Relaxed structures: Cr3Mo3Ge2

In Cr3Mo3Ge2, every Mo atom was replaced by V, Fe or Nb. Each began in the structure of Cr3Mo3Ge2, and the atoms and the lattice relaxed within its symmetry.

Cr3Mo3Ge2 (R32), relaxed in MS-B86bl (VASP):
{"group": "R32", "cell": {"a": 6.736, "c": 8.209}, "sites": [["Cr", "9d", 0, 0.7455, 0], ["Ge", "6c", 0, 0, 0.2365], ["Mo", "9e", 0, 0.247, 0.5]]}

V3Cr3Ge2 (R32), relaxed in MS-B86bl (VASP):
{"group": "R32", "cell": {"a": 6.545, "c": 8.036}, "sites": [["Cr", "9d", 0, 0.7484, 0], ["Ge", "6c", 0, 0, 0.2458], ["V", "9e", 0, 0.2485, 0.5]]}

Cr3Fe3Ge2 (R32), spin-polarized, relaxed in MS-B86bl (VASP) (doubtful):
{"group": "R32", "cell": {"a": 6.407, "c": 7.958}, "sites": [["Cr", "9d", 0, 0.7631, 0], ["Fe", "9e", 0, 0.2533, 0.5], ["Ge", "6c", 0, 0, 0.2591]]}

Nb3Cr3Ge2 (R32), relaxed in MS-B86bl (VASP):
{"group": "R32", "cell": {"a": 6.877, "c": 8.433}, "sites": [["Cr", "9d", 0, 0.7491, 0], ["Ge", "6c", 0, 0, 0.2428], ["Nb", "9e", 0, 0.2508, 0.5]]}

Cr3Fe3Ge2 (R32), held on the lattice of Cr3Mo3Ge2, spin-polarized, relaxed in PBEsol (VASP):
{"group": "R32", "cell": {"a": 6.706, "c": 8.185}, "sites": [["Cr", "9d", 0, 0.7751, 0], ["Fe", "9e", 0, 0.2616, 0.5], ["Ge", "6c", 0, 0, 0.2661]]}

Cr3Fe3Ge2 (R32), held on the lattice of Cr3Mo3Ge2, spin-polarized, relaxed in MS-B86bl (VASP):
{"group": "R32", "cell": {"a": 6.737, "c": 8.209}, "sites": [["Cr", "9d", 0, 0.7739, 0], ["Fe", "9e", 0, 0.2592, 0.5], ["Ge", "6c", 0, 0, 0.2639]]}
